Relaxed structures: SrCaHf2O6

In SrCaHf2O6, every Sr atom was replaced by Ba or Pb. Each began in the structure of SrCaHf2O6, and the atoms and the lattice relaxed within its symmetry.

BaCaHf2O6 (P4/mmm), unstable to distortion according to a learned potential, relaxed in PBE (VASP):
{"group": "P4/mmm", "cell": {"a": 5.874, "c": 4.147}, "sites": [["Ba", "1c", 0.5, 0.5, 0], ["Ca", "1a", 0, 0, 0], ["Hf", "2e", 0, 0.5, 0.5], ["O", "2f", 0, 0.5, 0], ["O", "4k", 0.2454, 0.2454, 0.5]]}

PbCaHf2O6 (P4/mmm), unstable to distortion according to a learned potential, relaxed in PBE (VASP):
{"group": "P4/mmm", "cell": {"a": 5.836, "c": 4.126}, "sites": [["Ca", "1a", 0, 0, 0], ["Hf", "2e", 0, 0.5, 0.5], ["O", "2f", 0, 0.5, 0], ["O", "4k", 0.2447, 0.2447, 0.5], ["Pb", "1c", 0.5, 0.5, 0]]}

BaCaHf2O6 (P4/mmm), held on the lattice of SrCaHf2O6, relaxed in PBE (VASP):
{"group": "P4/mmm", "cell": {"a": 5.827, "c": 4.12}, "sites": [["Ba", "1c", 0.5, 0.5, 0], ["Ca", "1a", 0, 0, 0], ["Hf", "2e", 0, 0.5, 0.5], ["O", "2f", 0, 0.5, 0], ["O", "4k", 0.2451, 0.2451, 0.5]]}
